Relaxed structures: LiCu2P2

One point defect at a time was put into LiCu2P2: P-on-Li antisite; Cu-on-Li antisite; Cu-on-P antisite. The perfect cell has 25 atoms. Its lattice was held, and the atoms relaxed.

LiCu2P2 (I4/mmm), relaxed in PBE (VASP):
{"group": "I4/mmm", "cell": {"a": 3.899, "c": 9.534}, "sites": [["Cu", "4d", 0, 0.5, 0.25], ["Li", "2a", 0, 0, 0], ["P", "4e", 0, 0, 0.387]]}

A neutral P-on-Li antisite in LiCu2P2 (I4/mmm), 25-atom cell, relaxed in PBE (VASP):
25
Lattice="-4.7672 -5.8489 -1.9496 4.7672 1.9496 -5.8489 4.7672 -1.9496 5.8489" pbc="T T T"
P 1.246 -1.916 -5.755
Li -0.019 -3.938 -3.946
P 3.715 -0.084 -3.864
P 3.789 -3.959 -3.8
Cu 2.477 -2.05 -3.794
Cu 2.009 -3.916 -1.983
P 1.049 -1.894 -1.951
Li 4.888 -1.901 -2.023
Cu 7.125 -0.09 -2.008
P 4.052 -5.219 -1.879
Cu -2.345 -3.973 -1.933
Cu 2.434 -0.028 -1.899
Cu 2.399 -5.901 -0.063
P 3.844 -3.876 -0.079
Cu 2.379 -2.052 -0.05
Li -0.002 -3.784 -0.04
Cu 7.266 -1.929 -0.038
P 5.773 -0.099 -0.024
Cu -2.373 -5.896 0.112
P 3.632 -0.098 0.094
Cu 2.43 -3.914 1.812
P 1.196 -5.847 1.913
P 1.092 -1.971 1.903
Li 4.907 -1.889 2.05
P 3.677 -3.969 3.787

A neutral Cu-on-Li antisite in LiCu2P2 (I4/mmm), 25-atom cell, relaxed in PBE (VASP):
25
Lattice="-4.7672 -5.8489 -1.9496 4.7672 1.9496 -5.8489 4.7672 -1.9496 5.8489" pbc="T T T"
P 1.084 -2.003 -5.769
Li -0.015 -3.962 -3.882
P 3.658 -3.999 -3.947
P 3.681 -0.082 -3.906
Cu 2.425 -2.047 -3.835
Cu 4.752 -4.409 -1.925
Cu -2.29 -3.957 -1.941
Cu 2.26 -3.957 -1.941
P 1.058 -1.996 -1.933
Li 4.752 -1.663 -1.942
Cu 2.397 -0.08 -1.948
Cu 7.108 -0.08 -1.948
Cu -2.459 -5.933 -0.024
Cu 2.429 -5.933 -0.024
Li -0.015 -3.853 0.008
Cu 2.365 -2.021 0.008
Cu 7.14 -2.021 0.008
P 3.673 -0.076 0.028
P 5.831 -0.076 0.028
P 3.653 -3.953 0.08
P 1.079 -5.948 1.902
P 1.056 -2.032 1.943
Cu 2.313 -3.997 2.014
Li 4.752 -2.027 1.989
P 3.679 -3.946 3.916

A neutral Cu-on-P antisite in LiCu2P2 (I4/mmm), 25-atom cell, relaxed in PBE (VASP):
{"group": "I4", "cell": {"a": 8.719, "c": 9.534}, "sites": [["Cu", "2a", 0, 0, 0.2098], ["Cu", "4b", 0, 0.5, 0.347], ["Cu", "8c", 0.0945, 0.7998, 0.8448], ["Cu", "8c", 0.1022, 0.797, 0.3646], ["Li", "2a", 0, 0, 0.5851], ["Li", "8c", 0.0951, 0.2819, 0.0979], ["P", "2a", 0, 0, 0.9837], ["P", "8c", 0.1014, 0.3043, 0.4871], ["P", "8c", 0.109, 0.3043, 0.7125]]}
